TiCr2Ge6 (C222)

TiCr2Ge6 was built from TiCr2Si6 (C222) by replacing Si by Ge.

Method
The geometry is from PBE (VASP, 500 eV cutoff) under symmetry constraints. Single-point runs followed with rSCAN (GPAW) and WC (GPAW). Values from the machine-learned potential SevenNet-l3i5 follow a separate relaxation.

Computing times, on virtual CPUs of a shared server
Method | k-points | One run
PBE (VASP) | 8×8×5 | not given
WC (GPAW) | 8×8×5 | 4.1 min on 4 CPUs
rSCAN (GPAW) | 8×8×5 | 5.7 min on 8 CPUs
SevenNet-l3i5 | n/a | under 1 s on 1 CPU
One run is the wall time to compute the 9-atom cell from scratch, at fixed geometry with those k-points, plus any analysis of its bands, orbitals and charges, which differs between methods.

The density of states is a broadened average over interpolated bands, and can be 20% or more from the value at the Fermi level itself. The spins were started parallel, and another order may lie lower.

Structure
The crystal is orthorhombic (C222). Its primitive cell in POSCAR format:
TiCr2Ge6
1.0
2.4146 -4.159 0
2.4146 4.159 0
0 0 6.6721
Ge Ti Cr
6 1 2
Direct
0.1672 0.8328 0.5
0.1655 0.3351 0.1633
0.6649 0.8345 0.8367
0.8328 0.1672 0.5
0.8345 0.6649 0.1633
0.3351 0.1655 0.8367
0.5 0.5 0.5
0.5 0 0.1615
0 0.5 0.8385

Properties
Formation energy (eV/atom): PBE gives −0.067, SevenNet-l3i5 gives −0.127
Spin moment per atom (μB): PBE gives 0.22, rSCAN gives 0.38, WC gives 0.19
Volume per atom (Å³): PBE gives 14.89, SevenNet-l3i5 gives 14.82
Bulk modulus (GPa): SevenNet-l3i5 gives 119
Density of states at E_F (states/eV per atom): PBE gives 0.38, rSCAN gives 0.43, WC gives 0.46

It has no band gap in PBE, and the states at the Fermi level are mainly Cr d. All-electron LDA in the program FLEUR disagrees on the density of states at E_F, giving 0.69 states/eV per atom.

Stability
At 0 K, SevenNet-l3i5 finds no imaginary vibration in a supercell of 72 atoms.